Relaxed structures: PrN

In PrN, every Pr atom was replaced by Y, In or La. Each began in the structure of PrN, and the atoms and the lattice relaxed within its symmetry.

LaN (Fm-3m), held on the lattice of PrN, relaxed in PBE (VASP):
{"group": "Fm-3m", "cell": {"a": 5.07}, "sites": [["La", "4b", 0, 0, 0.5], ["N", "4a", 0, 0, 0]]}
